Orthorhombic Fe5Ni6Al from first principles

The starting structure is a calculated one from the Alexandria database (agm006099966).

How was it computed?
We optimised the atoms and lattice with plane-wave PBEsol in our DFT code, keeping the symmetry. We then ran the hybrid HSE06 (our DFT code) on the result. For comparison we relaxed it with the machine-learned potential PET-OMat-S.

Computing times, on virtual CPUs of a shared AMD EPYC server
Method | k-points | One run
PBEsol (our DFT code) | 9×9×9 | 2.2 min on 2 CPUs
r2SCAN (VASP) | 9×9×9 | not given
HSE06 (our DFT code) | 9×9×9 | 2.4 min on 16 CPUs
PET-OMat-S | n/a | under 1 s on 1 CPU
PBEsol+DMFT (w2dynamics) | 10×10×10 | not given
One run is the wall time to compute the 12-atom cell from scratch, at fixed geometry with those k-points, plus any analysis of its bands, orbitals and charges, which differs between methods. DMFT's k-points and times are for primitive cells, which can have fewer atoms, and one run covers its bands and all the iterations of its loop.

HSE06 tends to make a metal's bands too wide and its moments too large, so a GGA is often nearer to measurement. The density of states is a broadened average over interpolated bands, and can be 20% or more from the value at the Fermi level itself. The spins were started parallel, and another order may lie lower.

What does the calculation predict?
Property | Method and value
Formation energy (eV/atom) | PBEsol gives −0.147, PET-OMat-S gives −0.154
Spin moment per atom (μB) | PBEsol gives 1.29, HSE06 gives 1.57
Volume per atom (Å³) | PBEsol gives 10.90, PET-OMat-S gives 11.33
Bulk modulus (GPa) | PBEsol gives 206, PET-OMat-S gives 159
Density of states within 0.4 eV of E_F (states/eV per atom) | PBEsol gives 0.79, HSE06 gives 0.28
Shear modulus (GPa) | PBEsol gives 99, PET-OMat-S gives 82

It has no band gap in PBEsol, and the states at the Fermi level are mainly Fe d and Ni d. It has none in HSE06 either. The force field EAM disagrees on the shear modulus, giving 46 GPa. Dynamical mean-field theory (PBEsol+DMFT in w2dynamics; U = 6.6 eV and J = 0.82 eV on Fe d; U = 8.5 eV and J = 0.93 eV on Ni d) describes the paramagnet at 600 K. Such results depend on U and J. The paramagnet is a bad metal, in which d electrons of Fe scatter too strongly to form quasiparticles, so it has no mass enhancement. It has unscreened d moments of up to 2.1 μB.

What is known of its stability?
At 0 K, PBEsol finds no imaginary vibration at the zone centre.

Where are the atoms?
The crystal is orthorhombic (Immm). Its primitive cell in extended XYZ format, in Å:
12
Lattice="0 0 -3.5313 5.2666 3.5152 1.7657 5.2666 -3.5152 -1.7657" pbc="T T T"
Al 5.267 0 -1.766
Fe 0 0 0
Fe 3.436 0 0
Fe 7.098 0 0
Fe 1.755 0 -1.766
Fe 8.778 0 -1.766
Ni 5.267 1.763 0
Ni 5.267 -1.763 -3.531
Ni 7.035 -1.758 -1.766
Ni 3.498 1.758 -1.766
Ni 7.035 1.758 -1.766
Ni 3.498 -1.758 -1.766